Crystal record: Ti7Fe4Co2 (C2/m)

Ti7Fe4Co2 was built from Ti7Co6 (R-3m) by replacing 66.7% of the Co by Fe in an ordered pattern.

Method
PBEsol: plane-wave DFT, gave the structure
SevenNet-0: machine-learned potential, relaxed for itself

Computing times, on virtual CPUs of a shared AMD EPYC server
Method | k-points | One run
PBEsol | 8×8×8 | 88 s on 8 CPUs
r2SCAN | 8×8×8 | 1.8 min on 6 CPUs
SevenNet-0 | n/a | under 1 s on 1 CPU
One run is the wall time to compute the 13-atom cell from scratch, at fixed geometry with those k-points, plus any analysis of its bands, orbitals and charges, which differs between methods.

Bulk Ti7Fe4Co2 was computed with parallel spins. At its relaxed geometry under PBEsol, the lower of two antiparallel starts ends within 15 meV per magnetic atom, so the true order is left open.

Structure
The crystal is monoclinic (C2/m). Its primitive cell in extended XYZ format, in Å:
13
Lattice="2.3981 4.1537 0 -2.4641 4.1918 0.0081 0.008 -2.7737 8.3871" pbc="T T T"
Ti 0 0 0
Ti -0.014 0.008 4.207
Ti -0.044 5.564 4.188
Ti -0.025 2.783 0.349
Ti -0.034 2.788 8.046
Ti -0.015 2.778 2.926
Ti -0.043 2.794 5.469
Co 1.16 4.869 1.944
Co -1.218 0.703 6.451
Fe -0.05 6.922 1.949
Fe -0.008 -1.35 6.446
Fe -1.223 4.889 1.949
Fe 1.165 0.682 6.446

Properties
Property | PBEsol | SevenNet-0
Formation energy (eV/atom) | −0.304 | −0.362
Spin moment per atom (μB) | 0.26 | n/a
Volume per atom (Å³) | 13.09 | 13.43
Bulk modulus (GPa) | n/a | 132

It has no band gap in PBEsol, and the states at the Fermi level are mainly Ti d and Fe d. The force field EAM disagrees on the volume per atom, giving 14.41 Å³. The hybrid HSE06 in a DFT program has no result, as its electronic state failed the program's own checks. The hybrid HISS in a DFT program has no result, as its electronic state failed the program's own checks.

Stability
At 0 K, SevenNet-0 finds no imaginary vibration in a supercell of 52 atoms. Its PBEsol energy of mixing from Ti7Co6 and Ti7Fe6 in the R-3m structure is +15 meV/atom.